Relaxed structures: Si2N2O

Shear strain was applied to Si2N2O between [100] and [010]. The strain is the decrease of the right angle between them, in hundredths of a radian. Only the atoms relaxed in the strained cells.

Si2N2O (Cmc21), +1.2% shear strain between [100] and [010], relaxed in HSE06 (VASP):
{"group": "P2_1", "cell": {"a": 5.199, "b": 4.856, "c": 5.255, "beta": 116.45}, "sites": [["N", "2a", 0.0965, 0.844, 0.6561], ["N", "2a", 0.343, 0.3434, 0.9028], ["O", "2a", 0.2065, 0.9519, 0.2058], ["Si", "2a", 0.0265, 0.4998, 0.6717], ["Si", "2a", 0.3264, 0.9998, 0.9721]]}

Si2N2O (Cmc21), +1.2% shear strain between [100] and [010], relaxed in PBEsol (VASP):
{"group": "P2_1", "cell": {"a": 5.221, "b": 4.868, "c": 5.278, "beta": 116.55}, "sites": [["N", "2a", 0.0944, 0.8455, 0.6571], ["N", "2a", 0.342, 0.3449, 0.905], ["O", "2a", 0.2115, 0.9481, 0.2107], ["Si", "2a", 0.0253, 0.5002, 0.6715], ["Si", "2a", 0.3266, 0.0002, 0.9733]]}

Si2N2O (Cmc21), +1.2% shear strain between [100] and [010], relaxed in r2SCAN (VASP):
{"group": "P2_1", "cell": {"a": 5.198, "b": 4.856, "c": 5.255, "beta": 116.49}, "sites": [["N", "2a", 0.0942, 0.845, 0.6569], ["N", "2a", 0.3422, 0.3444, 0.9051], ["O", "2a", 0.2104, 0.9494, 0.2095], ["Si", "2a", 0.0257, 0.5, 0.6715], ["Si", "2a", 0.3266, 0, 0.9729]]}

Si2N2O (Cmc21), +2.4% shear strain between [100] and [010], relaxed in HSE06 (VASP):
{"group": "P2_1", "cell": {"a": 5.171, "b": 4.856, "c": 5.283, "beta": 116.46}, "sites": [["N", "2a", 0.0962, 0.8443, 0.6557], ["N", "2a", 0.3425, 0.343, 0.9024], ["O", "2a", 0.2069, 0.9521, 0.2054], ["Si", "2a", 0.0258, 0.4998, 0.6708], ["Si", "2a", 0.3254, 0.9998, 0.9714]]}

Si2N2O (Cmc21), +2.4% shear strain between [100] and [010], relaxed in PBEsol (VASP):
{"group": "P2_1", "cell": {"a": 5.193, "b": 4.868, "c": 5.306, "beta": 116.56}, "sites": [["N", "2a", 0.094, 0.8457, 0.6566], ["N", "2a", 0.3415, 0.3445, 0.9046], ["O", "2a", 0.212, 0.9483, 0.2104], ["Si", "2a", 0.0246, 0.5002, 0.6705], ["Si", "2a", 0.3256, 0.0002, 0.9726]]}

Si2N2O (Cmc21), +2.4% shear strain between [100] and [010], relaxed in r2SCAN (VASP):
{"group": "P2_1", "cell": {"a": 5.17, "b": 4.856, "c": 5.283, "beta": 116.49}, "sites": [["N", "2a", 0.0939, 0.8453, 0.6564], ["N", "2a", 0.3417, 0.3441, 0.9048], ["O", "2a", 0.2109, 0.9495, 0.2092], ["Si", "2a", 0.025, 0.5, 0.6706], ["Si", "2a", 0.3256, 0, 0.9722]]}

Si2N2O (Cmc21), +3.6% shear strain between [100] and [010], relaxed in HSE06 (VASP):
{"group": "P2_1", "cell": {"a": 5.143, "b": 4.856, "c": 5.311, "beta": 116.47}, "sites": [["N", "2a", 0.0958, 0.8445, 0.6553], ["N", "2a", 0.3421, 0.3426, 0.9021], ["O", "2a", 0.2075, 0.9523, 0.2052], ["Si", "2a", 0.0251, 0.4998, 0.6698], ["Si", "2a", 0.3245, 0.9997, 0.9707]]}

Si2N2O (Cmc21), +3.6% shear strain between [100] and [010], relaxed in PBEsol (VASP):
{"group": "P2_1", "cell": {"a": 5.165, "b": 4.868, "c": 5.334, "beta": 116.57}, "sites": [["N", "2a", 0.0937, 0.846, 0.6562], ["N", "2a", 0.341, 0.3442, 0.9043], ["O", "2a", 0.2125, 0.9485, 0.2101], ["Si", "2a", 0.0238, 0.5002, 0.6695], ["Si", "2a", 0.3246, 0.0001, 0.9719]]}

Si2N2O (Cmc21), +3.6% shear strain between [100] and [010], relaxed in r2SCAN (VASP):
{"group": "P2_1", "cell": {"a": 5.142, "b": 4.856, "c": 5.311, "beta": 116.5}, "sites": [["N", "2a", 0.0936, 0.8455, 0.656], ["N", "2a", 0.3412, 0.3437, 0.9044], ["O", "2a", 0.2114, 0.9497, 0.209], ["Si", "2a", 0.0242, 0.5, 0.6696], ["Si", "2a", 0.3246, 0, 0.9715]]}
